Computed properties of Pt2BiP3 (P21)

This crystal was built from PtP2 (Pa-3) by replacing 25% of the P by Bi in an ordered pattern.

Method
We optimised the atoms and lattice with plane-wave PBEsol in Quantum ESPRESSO, keeping the symmetry. For comparison we relaxed it with the machine-learned potential PET-OMat-S.

Computing times, on virtual CPUs of a shared server
Method | k-points | One run
PBEsol (Quantum ESPRESSO) | 5×5×5 | 4.5 min on 16 CPUs
PET-OMat-S | n/a | under 1 s on 1 CPU
One run is the wall time to compute the 12-atom cell from scratch, at fixed geometry with those k-points, plus any analysis of its bands, orbitals and charges, which differs between methods.

The formation energy's elemental references include orthorhombic P.

Structure
The crystal is monoclinic (P21). Its primitive cell in POSCAR format:
Pt2BiP3
1.0
5.988 -0.1613 0
-0.1613 5.9637 0
0 0 5.9594
Bi P Pt
2 6 4
Direct
0.3743 0.3745 0.3821
0.1257 0.6255 0.8821
0.8856 0.1093 0.613
0.6144 0.8907 0.113
0.631 0.626 0.6231
0.869 0.374 0.1231
0.0982 0.8906 0.3902
0.4018 0.1094 0.8902
0.9941 0.0246 0.0091
0.5059 0.9754 0.5091
0.5344 0.4996 0.9825
0.9656 0.5004 0.4825

Stability
At 0 K, PET-OMat-S finds no imaginary vibration at the zone centre. Its PBEsol energy of mixing from PtP2 and PtBi2 in the Pa-3 structure is +190 meV/atom.

Properties
Formation energy (eV/atom): PBEsol gives −0.457, PET-OMat-S gives −0.396
Volume per atom (Å³): PBEsol gives 17.72, PET-OMat-S gives 18.35
Bulk modulus (GPa): PET-OMat-S gives 139

It has no band gap in PBEsol.